Relaxed structures: In5Ga3As8

In In5Ga3As8, one As atom in 16 (site 4 of 8) was replaced by P, Sn or Te. All runs used one cell of 32 atoms, in which the atoms and the lattice relaxed.

In5Ga3As8 (Pm), relaxed in HSE06:
{"group": "Pm", "cell": {"a": 7.3, "b": 4.2, "c": 13.945, "beta": 99.89}, "sites": [["As", "1a", 0.013, 0, 0.9959], ["As", "1a", 0.2352, 0, 0.7445], ["As", "1a", 0.4857, 0, 0.5039], ["As", "1a", 0.75, 0, 0.2516], ["As", "1b", 0.0156, 0.5, 0.5064], ["As", "1b", 0.2432, 0.5, 0.2373], ["As", "1b", 0.487, 0.5, 0.0008], ["As", "1b", 0.7676, 0.5, 0.7595], ["Ga", "1a", 0.186, 0, 0.565], ["Ga", "1a", 0.944, 0, 0.8146], ["Ga", "1b", 0.1851, 0.5, 0.0572], ["In", "1a", 0.4302, 0, 0.3106], ["In", "1a", 0.6902, 0, 0.0605], ["In", "1b", 0.4343, 0.5, 0.8103], ["In", "1b", 0.6905, 0.5, 0.567], ["In", "1b", 0.9426, 0.5, 0.3151]]}

In5Ga3As8 (Pm), relaxed in HSE12s:
{"group": "Pm", "cell": {"a": 7.291, "b": 4.195, "c": 13.928, "beta": 99.89}, "sites": [["As", "1a", 0.013, 0, 0.9959], ["As", "1a", 0.2353, 0, 0.7445], ["As", "1a", 0.4858, 0, 0.5038], ["As", "1a", 0.75, 0, 0.2516], ["As", "1b", 0.0155, 0.5, 0.5064], ["As", "1b", 0.2432, 0.5, 0.2374], ["As", "1b", 0.4871, 0.5, 0.0008], ["As", "1b", 0.7674, 0.5, 0.7594], ["Ga", "1a", 0.186, 0, 0.565], ["Ga", "1a", 0.9439, 0, 0.8146], ["Ga", "1b", 0.1851, 0.5, 0.0573], ["In", "1a", 0.4303, 0, 0.3106], ["In", "1a", 0.6902, 0, 0.0606], ["In", "1b", 0.4342, 0.5, 0.8103], ["In", "1b", 0.6905, 0.5, 0.5669], ["In", "1b", 0.9425, 0.5, 0.315]]}

P substituting for As (site 4 of 8) in In5Ga3As8 (Pm), 1 in 16, relaxed in r2SCAN:
32
Lattice="0 -8.3753 0 7.2798 -4.1877 0.0115 -2.405 -4.1877 13.6808" pbc="T T T"
As 3.544 -6.29 0.03
As 3.544 -2.085 0.03
Ga 1.212 -6.279 0.785
In 4.88 -4.188 0.836
Ga 1.212 -2.096 0.785
In 4.882 -8.375 0.896
As 1.195 -6.286 3.243
As 1.195 -2.089 3.243
As 4.856 -12.563 3.455
P 4.855 -8.375 3.454
In 2.429 -8.375 4.232
In 2.38 -4.188 4.248
In 6.08 -10.431 4.302
In 6.08 -6.32 4.302
As -1.105 -10.476 6.917
As 2.326 -8.375 6.887
As -1.105 -6.275 6.917
As 2.317 -4.188 6.901
Ga -0.006 -8.375 7.711
Ga -0.008 -4.188 7.731
In 3.663 -10.469 7.769
In 3.663 -6.281 7.769
As -0.082 -8.375 10.177
As -0.083 -4.188 10.183
As 3.767 -14.657 10.409
As 3.767 -10.469 10.409
In 1.213 -10.471 11.094
In 1.213 -6.279 11.094
Ga 4.913 -12.563 11.161
Ga 4.916 -8.375 11.16
As -2.293 -12.563 13.625
As -2.301 -8.375 13.633

P substituting for As (site 4 of 8) in In5Ga3As8 (Pm), 1 in 16, relaxed in PBEsol:
32
Lattice="0 -8.3502 0 7.264 -4.1751 0.0111 -2.4005 -4.1751 13.6458" pbc="T T T"
As 3.537 -6.272 0.03
As 3.537 -2.078 0.03
Ga 1.207 -6.26 0.783
In 4.871 -4.175 0.832
Ga 1.207 -2.09 0.783
In 4.874 -8.35 0.896
As 1.192 -6.268 3.237
As 1.192 -2.082 3.237
As 4.844 -12.525 3.445
P 4.844 -8.35 3.444
In 2.428 -8.35 4.223
In 2.375 -4.175 4.24
In 6.067 -10.398 4.291
In 6.067 -6.303 4.291
As -1.104 -10.444 6.899
As 2.323 -8.35 6.868
As -1.104 -6.256 6.899
As 2.314 -4.175 6.882
In 3.657 -10.438 7.747
Ga -0.005 -8.35 7.689
In 3.657 -6.263 7.747
Ga -0.007 -4.175 7.71
As -0.083 -8.35 10.151
As -0.084 -4.175 10.158
As 3.757 -14.613 10.38
As 3.757 -10.437 10.38
Ga 4.9 -12.525 11.131
In 1.212 -10.44 11.065
Ga 4.903 -8.35 11.13
In 1.212 -6.26 11.065
As -2.29 -12.525 13.591
As -2.3 -8.35 13.599

P substituting for As (site 4 of 8) in In5Ga3As8 (Pm), 1 in 16, relaxed in r2SCAN+D3(BJ)-ATM:
32
Lattice="0 -8.3417 0 7.2523 -4.1708 0.0116 -2.3956 -4.1708 13.6288" pbc="T T T"
As 3.53 -6.265 0.03
As 3.53 -2.076 0.03
Ga 1.206 -6.254 0.78
In 4.863 -4.171 0.832
Ga 1.206 -2.088 0.78
In 4.866 -8.342 0.892
As 1.19 -6.261 3.229
As 1.19 -2.081 3.229
As 4.837 -12.513 3.443
P 4.836 -8.342 3.442
In 2.419 -8.342 4.217
In 2.369 -4.171 4.234
In 6.058 -10.389 4.286
In 6.058 -6.295 4.286
As -1.1 -10.434 6.892
As 2.317 -8.342 6.861
As -1.1 -6.25 6.892
As 2.308 -4.171 6.876
In 3.65 -10.427 7.739
Ga -0.006 -8.342 7.682
In 3.65 -6.256 7.739
Ga -0.008 -4.171 7.702
As -0.082 -8.342 10.138
As -0.083 -4.171 10.144
As 3.754 -14.598 10.37
As 3.754 -10.427 10.37
Ga 4.895 -12.513 11.118
In 1.21 -10.429 11.051
Ga 4.898 -8.342 11.118
In 1.21 -6.254 11.051
As -2.283 -12.513 13.573
As -2.292 -8.342 13.58

P substituting for As (site 4 of 8) in In5Ga3As8 (Pm), 1 in 16, relaxed in HSE06:
32
Lattice="0 -8.381 0 7.2833 -4.1905 0.01 -2.4089 -4.1905 13.7047" pbc="T T T"
As 3.549 -6.295 0.028
As 3.549 -2.086 0.028
Ga 1.212 -6.283 0.79
In 4.879 -4.191 0.836
Ga 1.212 -2.098 0.79
In 4.882 -8.381 0.899
As 1.197 -6.29 3.258
As 1.197 -2.091 3.258
As 4.859 -12.572 3.456
P 4.858 -8.381 3.457
In 2.434 -8.381 4.24
In 6.081 -10.437 4.305
In 6.081 -6.325 4.305
In 2.384 -4.191 4.257
As -1.11 -10.483 6.924
As 2.333 -8.381 6.895
As -1.11 -6.279 6.924
As 2.324 -4.191 6.909
Ga -0.006 -8.381 7.723
Ga -0.008 -4.191 7.743
In 3.664 -10.476 7.778
In 3.664 -6.286 7.778
As -0.081 -8.381 10.198
As -0.082 -4.191 10.204
As 3.761 -14.667 10.419
As 3.761 -10.476 10.419
In 1.211 -10.479 11.114
In 1.211 -6.283 11.114
Ga 4.91 -12.572 11.178
Ga 4.913 -8.381 11.178
As -2.302 -12.572 13.652
As -2.311 -8.381 13.66

P substituting for As (site 4 of 8) in In5Ga3As8 (Pm), 1 in 16, relaxed in HSE12s:
32
Lattice="0 -8.3709 0 7.2742 -4.1854 0.0098 -2.4063 -4.1854 13.6876" pbc="T T T"
As 3.545 -6.287 0.028
As 3.545 -2.084 0.028
Ga 1.21 -6.276 0.79
In 4.873 -4.185 0.835
Ga 1.21 -2.095 0.79
In 4.875 -8.371 0.897
As 1.196 -6.282 3.255
As 1.196 -2.088 3.255
As 4.853 -12.556 3.452
P 4.852 -8.371 3.452
In 2.431 -8.371 4.235
In 6.073 -10.425 4.299
In 6.073 -6.317 4.299
In 2.382 -4.185 4.251
As -1.11 -10.47 6.915
As 2.33 -8.371 6.887
As -1.11 -6.272 6.915
As 2.321 -4.185 6.9
Ga -0.006 -8.371 7.714
Ga -0.008 -4.185 7.733
In 3.659 -10.464 7.768
In 3.659 -6.278 7.768
As -0.08 -8.371 10.186
As -0.082 -4.185 10.192
As 3.755 -14.65 10.405
As 3.755 -10.463 10.405
In 1.209 -10.466 11.101
In 1.209 -6.276 11.101
Ga 4.903 -12.556 11.164
Ga 4.906 -8.371 11.163
As -2.301 -12.556 13.635
As -2.309 -8.371 13.644

Sn substituting for As (site 4 of 8) in In5Ga3As8 (Pm), 1 in 16, spin-polarized, relaxed in r2SCAN:
32
Lattice="0 -8.4011 0 7.3119 -4.2005 0.015 -2.4092 -4.2005 13.882" pbc="T T T"
In 4.9 -8.401 0.722
Ga 1.21 -6.302 0.769
In 4.898 -4.201 0.836
Ga 1.21 -2.099 0.769
As 1.207 -6.299 3.27
As 1.207 -2.102 3.27
Sn 4.875 -8.401 3.44
As 4.886 -12.602 3.489
In 2.399 -4.201 4.323
In 2.311 -8.401 4.406
In 6.185 -10.564 4.483
In 6.185 -6.239 4.483
As 2.335 -4.201 6.995
As -1.088 -10.481 7.084
As 2.306 -8.401 7.053
As -1.088 -6.321 7.084
In 3.681 -10.504 7.897
Ga -0.002 -8.401 7.919
In 3.681 -6.298 7.897
Ga 0.008 -4.201 7.862
As -0.08 -8.401 10.343
As -0.074 -4.201 10.329
As 3.786 -14.699 10.555
As 3.786 -10.504 10.555
In 1.218 -10.493 11.24
In 1.218 -6.309 11.24
Ga 4.953 -12.602 11.311
Ga 4.941 -8.401 11.313
As -2.306 -12.602 13.802
As -2.29 -8.401 13.772
As 1.132 -10.484 13.853
As 1.132 -6.318 13.853

Sn substituting for As (site 4 of 8) in In5Ga3As8 (Pm), 1 in 16, spin-polarized, relaxed in PBEsol:
32
Lattice="0 -8.3742 0 7.2869 -4.1871 0.0139 -2.403 -4.1871 13.8398" pbc="T T T"
In 4.885 -8.374 0.716
Ga 1.203 -6.282 0.768
In 4.884 -4.187 0.834
Ga 1.203 -2.092 0.768
As 1.202 -6.279 3.262
As 1.202 -2.095 3.262
Sn 4.855 -8.374 3.425
As 4.87 -12.561 3.476
In 2.391 -4.187 4.31
In 2.302 -8.374 4.395
In 6.162 -10.528 4.471
In 6.162 -6.221 4.471
As 2.3 -8.374 7.03
As 2.329 -4.187 6.971
As -1.086 -10.448 7.063
As -1.086 -6.301 7.063
Ga 0.007 -4.187 7.836
In 3.669 -10.471 7.87
Ga -0.003 -8.374 7.894
In 3.669 -6.278 7.87
As -0.08 -8.374 10.313
As -0.074 -4.187 10.299
As 3.77 -14.652 10.52
As 3.77 -10.471 10.52
In 1.213 -10.459 11.206
In 1.213 -6.289 11.206
Ga 4.932 -12.561 11.274
Ga 4.921 -8.374 11.275
As -2.284 -8.374 13.732
As -2.301 -12.561 13.76
As 1.128 -10.451 13.812
As 1.128 -6.298 13.812

Sn substituting for As (site 4 of 8) in In5Ga3As8 (Pm), 1 in 16, spin-polarized, relaxed in r2SCAN+D3(BJ)-ATM:
32
Lattice="0 -8.3653 0 7.2827 -4.1826 0.0152 -2.3991 -4.1826 13.831" pbc="T T T"
In 4.882 -8.365 0.717
Ga 1.203 -6.275 0.765
In 4.881 -4.183 0.834
Ga 1.203 -2.09 0.765
As 1.202 -6.272 3.256
As 1.202 -2.093 3.256
Sn 4.854 -8.365 3.425
As 4.866 -12.548 3.476
In 2.389 -4.183 4.308
In 2.301 -8.365 4.393
In 6.161 -10.518 4.469
In 6.161 -6.213 4.469
As 2.297 -8.365 7.029
As 2.325 -4.183 6.969
As -1.083 -10.436 7.059
As -1.083 -6.294 7.059
Ga 0.007 -4.183 7.834
In 3.667 -10.46 7.869
Ga -0.003 -8.365 7.891
In 3.667 -6.271 7.869
As -0.08 -8.365 10.306
As -0.074 -4.183 10.291
As 3.772 -14.637 10.517
As 3.772 -10.459 10.517
In 1.215 -10.449 11.199
In 1.215 -6.282 11.199
Ga 4.933 -12.548 11.269
Ga 4.922 -8.365 11.271
As -2.279 -8.365 13.72
As -2.296 -12.548 13.75
As 1.127 -10.439 13.802
As 1.127 -6.291 13.802

Te substituting for As (site 4 of 8) in In5Ga3As8 (Pm), 1 in 16, relaxed in r2SCAN:
32
Lattice="0 -8.4934 0 7.3639 -4.2467 0.0118 -2.4323 -4.2467 13.7685" pbc="T T T"
In 4.94 -8.493 0.542
Ga 1.205 -6.389 0.748
Ga 1.205 -2.105 0.748
In 4.963 -4.247 0.8
As 1.233 -6.345 3.247
As 1.233 -2.149 3.247
Te 4.908 -8.493 3.439
As 4.889 -4.247 3.452
In 2.409 -4.247 4.342
In 6.272 -10.767 4.439
In 2.224 -8.493 4.373
In 6.272 -6.22 4.439
As -1.114 -10.615 7.036
As 2.346 -8.493 7.007
As -1.114 -6.372 7.036
As 2.351 -4.247 6.985
In 3.699 -10.624 7.841
Ga -0.01 -8.493 7.812
In 3.699 -6.362 7.841
Ga 0.002 -4.247 7.795
As -0.086 -8.493 10.262
As -0.082 -4.247 10.263
As 3.81 -14.864 10.49
As 3.81 -10.617 10.49
In 1.223 -10.61 11.127
In 1.223 -6.377 11.127
Ga 4.968 -12.74 11.199
Ga 4.964 -8.493 11.199
As -2.314 -12.74 13.692
As -2.281 -8.493 13.689
As 1.13 -10.584 13.768
As 1.13 -6.403 13.768

Te substituting for As (site 4 of 8) in In5Ga3As8 (Pm), 1 in 16, relaxed in PBEsol:
32
Lattice="0 -8.4674 0 7.3378 -4.2337 0.0113 -2.4246 -4.2337 13.7194" pbc="T T T"
In 4.922 -8.467 0.545
Ga 1.197 -6.369 0.746
Ga 1.197 -2.098 0.746
In 4.948 -4.234 0.796
As 1.231 -6.322 3.235
As 1.231 -2.145 3.235
Te 4.89 -8.467 3.424
As 4.869 -4.234 3.437
In 2.4 -4.234 4.33
In 6.248 -10.732 4.421
In 2.216 -8.467 4.355
In 6.248 -6.202 4.421
As -1.111 -10.582 7.013
As 2.341 -8.467 6.981
As -1.111 -6.352 7.013
As 2.345 -4.234 6.961
In 3.686 -10.591 7.811
Ga -0.009 -8.467 7.78
In 3.686 -6.343 7.811
Ga 0.002 -4.234 7.765
As -0.085 -8.467 10.227
As -0.081 -4.234 10.228
As 3.794 -14.818 10.452
As 3.794 -10.584 10.452
In 1.219 -10.578 11.088
In 1.219 -6.357 11.088
Ga 4.948 -12.701 11.157
Ga 4.943 -8.467 11.155
As -2.307 -12.701 13.641
As -2.273 -8.467 13.641
As 1.126 -10.55 13.72
As 1.126 -6.385 13.72

Te substituting for As (site 4 of 8) in In5Ga3As8 (Pm), 1 in 16, relaxed in r2SCAN+D3(BJ)-ATM:
32
Lattice="0 -8.4599 0 7.3348 -4.2299 0.0117 -2.4228 -4.2299 13.7124" pbc="T T T"
In 4.922 -8.46 0.537
Ga 1.199 -6.363 0.744
Ga 1.199 -2.096 0.744
In 4.946 -4.23 0.796
As 1.228 -6.319 3.231
As 1.228 -2.141 3.231
Te 4.888 -8.46 3.423
As 4.868 -4.23 3.437
In 2.398 -4.23 4.326
In 6.247 -10.724 4.421
In 2.214 -8.46 4.356
In 6.247 -6.196 4.421
As -1.11 -10.573 7.008
As 2.337 -8.46 6.98
As -1.11 -6.346 7.008
As 2.341 -4.23 6.957
In 3.685 -10.582 7.81
Ga -0.011 -8.46 7.779
In 3.685 -6.337 7.81
Ga 0.001 -4.23 7.763
As -0.086 -8.46 10.22
As -0.082 -4.23 10.222
As 3.796 -14.805 10.449
As 3.796 -10.575 10.449
In 1.219 -10.567 11.082
In 1.219 -6.352 11.082
Ga 4.949 -12.69 11.154
Ga 4.944 -8.46 11.153
As -2.303 -12.69 13.635
As -2.27 -8.46 13.633
As 1.125 -10.542 13.713
As 1.125 -6.378 13.713
